Relaxed structures: Cd2MoWO8

One point defect at a time was put into Cd2MoWO8: O vacancy (site 1 of 4); O vacancy (site 4 of 4). The perfect cell has 24 atoms. Its lattice was held, and the atoms relaxed.

Cd2MoWO8 (P2), relaxed in r2SCAN (VASP):
{"group": "P2", "cell": {"a": 5.056, "b": 5.899, "c": 5.073, "beta": 91.11}, "sites": [["Cd", "1c", 0.5, 0.3063, 0], ["Cd", "1d", 0.5, 0.6977, 0.5], ["Mo", "1b", 0, 0.1824, 0.5], ["O", "2e", 0.2005, 0.095, 0.2016], ["O", "2e", 0.2036, 0.9048, 0.7026], ["O", "2e", 0.241, 0.6272, 0.1369], ["O", "2e", 0.2411, 0.3693, 0.6339], ["W", "1a", 0, 0.821, 0]]}

Cd2MoWO8 (P2), relaxed in PBEsol (VASP):
{"group": "P2", "cell": {"a": 5.032, "b": 5.894, "c": 5.054, "beta": 91.05}, "sites": [["Cd", "1c", 0.5, 0.3089, 0], ["Cd", "1d", 0.5, 0.6951, 0.5], ["Mo", "1b", 0, 0.1801, 0.5], ["O", "2e", 0.2001, 0.0955, 0.1981], ["O", "2e", 0.2026, 0.9045, 0.6984], ["O", "2e", 0.2429, 0.3681, 0.6331], ["O", "2e", 0.2432, 0.6283, 0.136], ["W", "1a", 0, 0.8232, 0]]}

Cd2MoWO8 (P2), relaxed in PBE (CP2K):
{"group": "P2", "cell": {"a": 5.104, "b": 6.017, "c": 5.11, "beta": 91.17}, "sites": [["Cd", "1a", 0, 0.6973, 0], ["Cd", "1c", 0.5, 0.2962, 0], ["Mo", "1d", 0.5, 0.8204, 0.5], ["O", "2e", 0.1359, 0.3666, 0.7379], ["O", "2e", 0.2008, 0.9066, 0.6988], ["O", "2e", 0.2958, 0.0957, 0.2997], ["O", "2e", 0.3665, 0.6354, 0.2595], ["W", "1b", 0, 0.1775, 0.5]]}

A neutral O vacancy (site 1 of 4) in Cd2MoWO8 (P2), 24-atom cell, relaxed in r2SCAN (VASP):
23
Lattice="-4.9536 0 -5.0762 5.1587 0 -5.0671 5.0562 -5.8994 0.0046" pbc="T T T"
W 0.167 -1.05 -8.871
Cd 2.696 -4.057 -8.802
O 1.36 -2.176 -8.125
O 6.281 -5.296 -7.885
O -0.88 -0.51 -7.367
O 3.989 -3.676 -6.994
Mo 5.279 -4.76 -6.423
Cd 2.584 -1.78 -6.256
O 1.317 -3.717 -5.644
O 6.357 -3.678 -5.547
O -3.907 -0.556 -5.3
O 0.985 -0.462 -5.298
O 9.166 -5.316 -4.789
O 3.92 -2.176 -4.493
O -1.177 -2.101 -4.498
Cd 3.025 -4.594 -4.188
W 0.078 -1.056 -3.732
O 1.257 -2.203 -3.091
O 6.06 -5.322 -2.795
O -1.017 -0.581 -2.244
O 3.84 -3.753 -1.975
Cd 2.572 -1.831 -1.316
Mo 5.041 -4.806 -1.229

A neutral O vacancy (site 1 of 4) in Cd2MoWO8 (P2), 24-atom cell, relaxed in PBEsol (VASP):
23
Lattice="-4.932 0 -5.0604 5.131 0 -5.0463 5.0315 -5.8941 0.0071" pbc="T T T"
Cd 2.674 -4.039 -8.768
W 0.158 -1.039 -8.845
O 1.36 -2.161 -8.095
O 6.253 -5.28 -7.874
O -0.875 -0.509 -7.325
O 3.97 -3.685 -6.968
Mo 5.261 -4.779 -6.413
Cd 2.563 -1.803 -6.225
O 1.326 -3.723 -5.626
O 6.328 -3.69 -5.53
O -3.897 -0.557 -5.302
O 0.965 -0.461 -5.293
O 9.123 -5.307 -4.739
O 3.891 -2.176 -4.474
O -1.196 -2.09 -4.474
Cd 3.051 -4.609 -4.194
W 0.059 -1.034 -3.712
O 1.248 -2.178 -3.073
O 6.015 -5.301 -2.801
O -1.017 -0.578 -2.205
O 3.81 -3.75 -1.948
Cd 2.56 -1.84 -1.31
Mo 5.017 -4.81 -1.215

A neutral O vacancy (site 1 of 4) in Cd2MoWO8 (P2), 24-atom cell, relaxed in PBE (CP2K):
23
Lattice="-5.0034 0 -5.1044 5.2161 0 -5.1006 5.1097 -6.0169 0.0019" pbc="T T T"
Cd 2.715 -4.171 -8.853
W 0.173 -1.057 -8.934
O 1.363 -2.179 -8.186
O 6.355 -5.408 -7.929
O -0.867 -0.526 -7.423
O 4.059 -3.785 -7.06
Mo 5.349 -4.883 -6.48
Cd 2.593 -1.798 -6.291
O 1.336 -3.804 -5.707
O 6.42 -3.783 -5.59
O -3.954 -0.561 -5.317
O 0.958 -0.461 -5.307
O 9.287 -5.421 -4.799
O 3.986 -2.167 -4.538
O -1.176 -2.103 -4.505
Cd 3.104 -4.759 -4.28
W 0.069 -1.065 -3.729
O 1.254 -2.2 -3.103
O 6.099 -5.432 -2.823
O -1.015 -0.599 -2.241
O 3.877 -3.844 -1.956
Cd 2.608 -1.845 -1.319
Mo 5.09 -4.908 -1.233

A neutral O vacancy (site 4 of 4) in Cd2MoWO8 (P2), 24-atom cell, relaxed in r2SCAN (VASP):
23
Lattice="-4.9536 0 -5.0762 5.1587 0 -5.0671 5.0562 -5.8994 0.0046" pbc="T T T"
Cd 2.707 -4.055 -8.96
W 0.222 -1.074 -8.88
O 1.467 -2.195 -8.197
O 6.278 -5.337 -7.844
O -0.817 -0.683 -7.334
O 3.955 -3.834 -7.005
Mo 5.211 -4.891 -6.37
Cd 2.624 -1.821 -6.296
O 6.334 -3.716 -5.701
O 1.381 -3.652 -5.566
O -3.866 -0.561 -5.328
O 1.144 -0.545 -5.256
O 9.252 -5.356 -4.724
O 4.09 -5.305 -4.726
O 4 -2.225 -4.531
O -0.957 -2.322 -4.39
W -0.122 -0.892 -3.841
Cd 2.593 -3.912 -3.68
O 6.131 -5.265 -2.733
O -0.933 -0.657 -2.199
Cd 2.064 -1.678 -1.988
O 3.905 -3.814 -1.837
Mo 5.18 -4.807 -1.165

A neutral O vacancy (site 4 of 4) in Cd2MoWO8 (P2), 24-atom cell, relaxed in PBEsol (VASP):
23
Lattice="-4.932 0 -5.0604 5.131 0 -5.0463 5.0315 -5.8941 0.0071" pbc="T T T"
Cd 2.697 -4.036 -8.924
W 0.223 -1.064 -8.842
O 1.473 -2.187 -8.16
O 6.241 -5.326 -7.828
O -0.817 -0.688 -7.295
O 3.932 -3.83 -6.984
Mo 5.175 -4.906 -6.352
Cd 2.621 -1.834 -6.275
O 6.296 -3.737 -5.659
O 1.392 -3.665 -5.574
O -3.842 -0.565 -5.322
O 1.135 -0.557 -5.248
O 4.022 -5.308 -4.71
O 9.211 -5.346 -4.692
O 3.987 -2.219 -4.523
O -0.949 -2.309 -4.342
W -0.131 -0.846 -3.834
Cd 2.533 -3.837 -3.65
O 6.109 -5.288 -2.753
O -0.915 -0.649 -2.165
Cd 2.04 -1.688 -1.966
O 3.892 -3.828 -1.838
Mo 5.156 -4.827 -1.16

A neutral O vacancy (site 4 of 4) in Cd2MoWO8 (P2), 24-atom cell, relaxed in PBE (CP2K):
23
Lattice="-5.0034 0 -5.1044 5.2161 0 -5.1006 5.1097 -6.0169 0.0019" pbc="T T T"
Cd 2.761 -4.143 -9.016
W 0.234 -1.09 -8.936
O 1.476 -2.207 -8.249
O 6.365 -5.439 -7.889
O -0.787 -0.703 -7.395
O 4.032 -3.93 -7.088
Mo 5.265 -5.03 -6.451
Cd 2.654 -1.833 -6.347
O 6.358 -3.876 -5.672
O 1.46 -3.774 -5.673
O -3.899 -0.58 -5.34
O 1.126 -0.581 -5.26
O 4.023 -5.438 -4.77
O 9.4 -5.454 -4.735
O 4.093 -2.226 -4.599
O -0.982 -2.267 -4.391
W -0.195 -0.788 -3.906
Cd 2.524 -3.827 -3.648
O 6.212 -5.471 -2.798
O -0.921 -0.664 -2.204
Cd 2.081 -1.734 -1.928
O 4.009 -3.955 -1.84
Mo 5.273 -4.956 -1.173
